Relaxed structures: Co

In pure Co, every Co atom was replaced by Cu, Ru or Ir. Each began in the structure of Co, and the atoms and the lattice relaxed within its symmetry.

Ir (Fm-3m), relaxed in LDA (GPAW):
{"group": "Fm-3m", "cell": {"a": 3.804}, "sites": [["Ir", "4a", 0, 0, 0]]}
